Relaxed structures: TaIrAl2

A uniaxial stress strained TaIrAl2 along [110]. Positive strain is tensile. The atoms and the rest of the lattice relaxed, so that the only stress is the imposed one.

TaIrAl2 (I-4m2), -2.4% uniaxial strain along [110], relaxed in PBEsol (VASP):
{"group": "F222", "cell": {"a": 5.335, "b": 5.472, "c": 8.188}, "sites": [["Al", "4b", 0, 0, 0.5], ["Al", "4c", 0.25, 0.25, 0.25], ["Ir", "4d", 0.25, 0.25, 0.75], ["Ta", "4a", 0, 0, 0]]}

TaIrAl2 (I-4m2), -1.2% uniaxial strain along [110], relaxed in PBEsol (VASP):
{"group": "F222", "cell": {"a": 5.401, "b": 5.469, "c": 8.139}, "sites": [["Al", "4b", 0, 0, 0.5], ["Al", "4c", 0.25, 0.25, 0.25], ["Ir", "4d", 0.25, 0.25, 0.75], ["Ta", "4a", 0, 0, 0]]}

TaIrAl2 (I-4m2), +1.2% uniaxial strain along [110], relaxed in PBEsol (VASP):
{"group": "F222", "cell": {"a": 5.462, "b": 5.532, "c": 8.045}, "sites": [["Al", "4b", 0, 0, 0.5], ["Al", "4d", 0.25, 0.25, 0.75], ["Ir", "4c", 0.25, 0.25, 0.25], ["Ta", "4a", 0, 0, 0]]}

TaIrAl2 (I-4m2), +2.4% uniaxial strain along [110], relaxed in PBEsol (VASP):
{"group": "F222", "cell": {"a": 5.458, "b": 5.597, "c": 7.999}, "sites": [["Al", "4b", 0, 0, 0.5], ["Al", "4d", 0.25, 0.25, 0.75], ["Ir", "4c", 0.25, 0.25, 0.25], ["Ta", "4a", 0, 0, 0]]}

TaIrAl2 (I-4m2), +2.4% uniaxial strain along [110], other dimensions held, relaxed in PBEsol (VASP):
{"group": "F222", "cell": {"a": 5.466, "b": 5.597, "c": 8.091}, "sites": [["Al", "4b", 0, 0, 0.5], ["Al", "4d", 0.25, 0.25, 0.75], ["Ir", "4c", 0.25, 0.25, 0.25], ["Ta", "4a", 0, 0, 0]]}
